Magnetic moments of Fe4IrPb7 (Cm)

The starting structure is that of Ir5Sn7 (I4mm), with the Ir on one of its sites replaced by Fe, and Sn replaced by Pb.

Method
VASP relaxed the atoms and the lattice in PBE, with PBE PAW potentials (Fe_pv, Ir, Pb_d), a 520 eV cutoff, Gaussian smearing of 0.1 eV and 4×4×3 k-points along the computed cell's own vectors. The spins are collinear and spin–orbit coupling is left out, so no moment has an orbital part. An atom's moment is the part within a sphere round it, so the atoms' moments needn't add up to the cell's. In a test, such moments on V to Ni lay typically 0.2 to 0.4 μB from measured ordered moments. In a test, a search of spin orders like the one below ended with antiparallel spins for three in four known antiferromagnets, and with parallel ones for seven in eight ferromagnets.

Computing times, on virtual CPUs of a shared Intel Xeon server
Method | k-points | Work | Runs | Total CPU time
PBE (VASP) | 4×4×3 | 1 cell of 24 atoms, relaxed | 15 | 20 h
A total includes any relaxation, mostly from another method's geometry, and further runs for band edges, spin states, other properties or references, whose cells and meshes can differ.

The relaxed crystal lies within 0.1 Å of the higher symmetry Imm2. In a test of crystals so near a higher symmetry, about one in twenty had stopped over 1 meV per atom short of its minimum. The PBE formation energy is against the pure elements, each relaxed by the same method, and has no fitted corrections. In a test on known compounds, such values lay typically 0.05 eV per atom from measured enthalpies, and over 0.18 in one case of ten.

Structure
The crystal is monoclinic (Cm). Its 24-atom cell in extended XYZ format, in Å:
24
Lattice="4.4527 4.3169 -3.5497 -4.4527 4.3169 3.5497 8.9424 0 7.145" pbc="T T T"
Fe 2.72 4.317 5.079
Fe 0.009 7.001 1.444
Fe 0.009 1.633 1.444
Fe 6.219 4.317 -2.021
Fe 2.701 4.317 -2.043
Fe 4.48 2.684 5.016
Fe 4.48 5.95 5.016
Fe 6.237 4.317 5.102
Ir 4.477 4.317 0.04
Ir 4.495 4.317 7.162
Pb 1.965 1.964 3.782
Pb 2.494 6.259 0.19
Pb 1.965 6.669 3.782
Pb 2.494 2.375 0.19
Pb 0.019 4.317 2.25
Pb 4.465 4.317 2.765
Pb 0.001 4.317 5.952
Pb 6.437 6.281 7.354
Pb 6.965 1.942 3.762
Pb 6.437 2.353 7.354
Pb 6.965 6.692 3.762
Pb 8.943 4.317 2.273
Pb 4.484 4.317 9.887
Pb 8.925 4.317 5.975

Spin moments in μB, in the same order of atoms:
PBE: 2.44 −2.50 −2.50 −2.53 −2.44 2.50 2.50 2.53 −0.17 0.17 0.01 0.04 0.01 0.04 0.03 −0.05 −0.01 −0.01 −0.04 −0.01 −0.04 −0.03 0.05 0.01

Results
Net spin moment of the 24-atom cell: PBE gives 0.00 μB
Formation energy: PBE gives 0.279 eV/atom
Volume: PBE gives 22.86 Å³ per atom

In PBE the state given has antiparallel spins that cancel, and no gap or one of under 0.1 eV. Its spins started with sizes of 3 μB on Fe. The cell was doubled to hold this order. The crystal was first relaxed from a start with parallel spins, and two other patterns of signs were then tried at that geometry. The lower lay 4 meV per atom of Fe below the first state, so it was relaxed in its turn and is the one given. The first had parallel spins, with a net moment of 20.75 μB for this cell. So small a difference leaves the true order open. The relaxation kept the symmetry of the atoms and their starting spins. Any distortions of under 0.02 Å were then averaged out. The crystal started in the space group I4mm and ended in Cm. That change may belong to this one state at 0 K, and need not be seen in a sample.

As the formation energy is positive, the crystal is unstable against its elements in this method.